Crystal record: WGeSi (C2/c)

WGeSi was modelled from TiGeSi (C2/c; itself made from TiSi2 by substitution) by replacing Ti by W.

How was it computed?
r2SCAN: meta-GGA DFT (our DFT code), gave the structure
PBEsol: plane-wave DFT (our DFT code), relaxed for itself

Computing times, on virtual CPUs of a shared AMD EPYC server
Method | k-points | One run
r2SCAN (our DFT code) | 10×10×9 | 62 s on 1 CPU
PBEsol (our DFT code) | 10×10×9 | 40 s on 1 CPU
mBEEF (VASP) | 10×10×9 | not given
r2SCAN+SOC (our DFT code) | 10×10×9 | 2 min on 2 CPUs
HSE06 (our DFT code) | 8×8×7 | 72 s on 4 CPUs
HISS (our DFT code) | 8×8×7 | 64 s on 4 CPUs
One run is the wall time to compute the 6-atom cell from scratch, at fixed geometry with those k-points, plus any analysis of its bands, orbitals and charges, which differs between methods.

The plasma energy is the unscreened one, from the bands' slopes on the Fermi surface, which was sampled on a fine grid of its own, and not on the k-mesh. It is not the plasmon's energy, which is shifted by transitions between bands. Among metals that have been measured, Drude fits to optical data mostly come within 10% of such values for simple and noble metals. They are up to about 40% lower for transition metals and their compounds, and lower still for strongly correlated ones. The mean over directions is a root mean square. Spin-orbit coupling can matter with W: in tests on metals with 5d elements, it lowered the plasma energy by 5% typically and 17% at most. The product ρλ of resistivity and mean free path follows from the Fermi surface alone, which was sampled on a fine grid of its own, and not on the k-mesh. It assumes one mean free path λ for all electrons, and gives neither ρ nor λ by itself. The smaller it is, the less resistivity a thin film's or wire's surfaces add. As a guide to real films it is rough: among metals that have been measured, fits to resistivity against thickness match it for some, and are larger for most, at times tenfold. The mean over directions is a harmonic one. Spin-orbit coupling can matter with W: in tests on W and Pt, it raised ρλ by 10 to 25%.

Where are the atoms?
The crystal is monoclinic (C2/c). Its primitive cell in JSON:
{"lattice_angstrom": [[2.3303, -4.0596, -0.0033], [2.3303, 4.0596, -0.0033], [-2.3354, 0.0, 4.5141]], "species": ["Si", "Si", "W", "W", "Ge", "Ge"], "fractional": [[0.0387, 0.9613, 0.75], [0.9613, 0.0387, 0.25], [0.3781, 0.6219, 0.75], [0.6219, 0.3781, 0.25], [0.7116, 0.2884, 0.75], [0.2884, 0.7116, 0.25]]}

What does the calculation predict?
Property | Method and value
Formation energy (eV/atom) | r2SCAN gives 0.083, PBEsol gives −0.083
Volume per atom (Å³) | r2SCAN gives 14.22, PBEsol gives 14.14
Drude plasma energy (mean over directions), in eV | r2SCAN gives 3.54, PBEsol gives 3.58
Resistivity times mean free path, ρλ (mean over directions), in 10⁻¹⁶ Ω m² | r2SCAN gives 20.0, PBEsol gives 18.3

It has no band gap in r2SCAN, and the states at the Fermi level are mainly W d. It has none in HSE06 or HISS either.

What is known of its stability?
At 0 K, PBEsol finds an imaginary vibration in a supercell of 288 atoms, which may only come from too few k-points. In r2SCAN it is unstable against its elements.